Relaxed structures: MoNiSi

The outermost plane of Mo on both faces of a (110) film of MoNiSi was replaced by V, Cr or Nb. The film has 15 atoms in its cell. They relaxed, at the in-plane lattice that an earlier step gave it.

A (110) film of MoNiSi, about 10 Å thick (on the ordered crystal's own axes), spin-polarized, relaxed in PBE:
15
Lattice="5.6042 0 0 0 3.9627 0 0 0 20.9261" pbc="T T F"
Si 1.34 0 6.477
Mo 4.27 0 6.551
Ni 2.84 1.981 6.591
Mo 1.366 1.981 8.44
Ni 0.018 0 8.549
Si 4.205 1.981 8.47
Si 1.415 0 10.463
Mo 4.174 0 10.463
Ni 2.762 1.981 10.463
Ni 0.018 0 12.378
Mo 1.366 1.981 12.486
Si 4.205 1.981 12.456
Ni 2.84 1.981 14.335
Si 1.34 0 14.449
Mo 4.27 0 14.375

A (110) film of MoNiSi, about 10 Å thick (on the ordered crystal's own axes), with V for the outermost Mo, spin-polarized, relaxed in PBE:
15
Lattice="5.6042 0 0 0 3.9627 0 0 0 20.9714" pbc="T T F"
V 4.26 0 6.539
Si 1.407 0 6.586
Ni 2.819 1.981 6.657
Ni 5.588 0 8.549
Mo 1.364 1.981 8.494
Si 4.204 1.981 8.489
Si 1.394 0 10.486
Mo 4.18 0 10.486
Ni 2.778 1.981 10.486
Ni 5.588 0 12.423
Mo 1.364 1.981 12.477
Si 4.204 1.981 12.482
Ni 2.819 1.981 14.315
Si 1.407 0 14.386
V 4.26 0 14.432

A (110) film of MoNiSi, about 10 Å thick (on the ordered crystal's own axes), with Cr for the outermost Mo, spin-polarized, relaxed in PBE:
15
Lattice="5.6042 0 0 0 3.9627 0 0 0 20.9714" pbc="T T F"
Cr 4.368 0 6.442
Si 1.511 0 6.681
Ni 2.751 1.981 6.65
Mo 1.328 1.981 8.512
Si 4.171 1.981 8.45
Ni 5.561 0 8.587
Si 1.365 0 10.486
Mo 4.122 0 10.486
Ni 2.771 1.981 10.486
Ni 5.561 0 12.384
Mo 1.328 1.981 12.459
Si 4.171 1.981 12.521
Si 1.511 0 14.29
Ni 2.751 1.981 14.321
Cr 4.368 0 14.53

A (110) film of MoNiSi, about 10 Å thick (on the ordered crystal's own axes), with Nb for the outermost Mo, spin-polarized, relaxed in PBE:
15
Lattice="5.6042 0 0 0 3.9627 0 0 0 20.9714" pbc="T T F"
Si 1.379 0 6.443
Nb 4.283 0 6.499
Ni 2.816 1.981 6.66
Ni 5.593 0 8.478
Mo 1.344 1.981 8.509
Si 4.193 1.981 8.522
Si 1.417 0 10.486
Mo 4.229 0 10.486
Ni 2.774 1.981 10.486
Si 4.193 1.981 12.45
Ni 5.593 0 12.493
Mo 1.344 1.981 12.463
Ni 2.816 1.981 14.312
Si 1.379 0 14.528
Nb 4.283 0 14.472
